Relaxed structures: P3N5

Films of P3N5 with (100) faces were cut to different thicknesses. Each has the bulk's composition, and bare surfaces. The in-plane lattice was held at the bulk's, and all atoms relaxed.

The (100) surface of P3N5 (Imm2), 5.2 Å film, relaxed in r2SCAN (VASP):
32
Lattice="4.4197 0 0 0 12.8995 0 0 0 16.9289" pbc="T T F"
N 0.788 0 5.545
N 0.106 1.003 6.113
P 0.05 2.764 6.109
P 0.05 10.135 6.109
N 0.106 11.897 6.113
P 3.148 0 6.606
N 2.903 2.664 6.555
N 2.903 10.235 6.555
N 2.471 5.143 7.202
N 2.471 7.757 7.202
P 2.288 3.61 7.635
P 2.288 9.289 7.635
P 1.865 6.45 7.734
N 0.725 3.108 7.762
N 0.725 9.792 7.762
N 2.878 0 8.19
N 0.668 6.45 8.739
P 4.075 0 9.195
N 2.935 3.342 9.167
N 2.935 9.558 9.167
P 0.079 2.839 9.294
P 0.079 10.06 9.294
N 0.261 1.307 9.727
N 0.261 11.593 9.727
P 0.938 6.45 10.323
N 0.693 3.786 10.374
N 0.693 9.114 10.374
P 2.26 3.686 10.82
N 2.316 5.447 10.816
N 2.316 7.452 10.816
P 2.26 9.214 10.82
N 2.998 6.45 11.384

The (100) surface of P3N5 (Imm2), 5.2 Å film, relaxed in PBEsol (VASP):
32
Lattice="4.4098 0 0 0 12.914 0 0 0 16.9289" pbc="T T F"
N 0.807 0 5.562
N 0.117 1.003 6.118
P 0.048 2.764 6.101
P 0.048 10.15 6.101
N 0.117 11.911 6.118
N 2.87 2.624 6.547
N 2.87 10.29 6.547
P 3.132 0 6.616
N 2.496 5.141 7.17
N 2.496 7.773 7.17
P 2.276 3.608 7.625
P 2.276 9.306 7.625
P 1.887 6.457 7.719
N 0.697 3.125 7.757
N 0.697 9.789 7.757
N 2.872 0 8.217
N 0.667 6.457 8.712
P 4.092 0 9.21
N 2.902 3.332 9.172
N 2.902 9.582 9.172
P 0.071 2.849 9.303
P 0.071 10.065 9.303
N 0.291 1.316 9.759
N 0.291 11.598 9.759
P 0.927 6.457 10.313
N 0.665 3.833 10.382
N 0.665 9.081 10.382
P 2.253 3.693 10.828
N 2.322 5.454 10.811
N 2.322 7.46 10.811
P 2.253 9.221 10.828
N 3.012 6.457 11.367
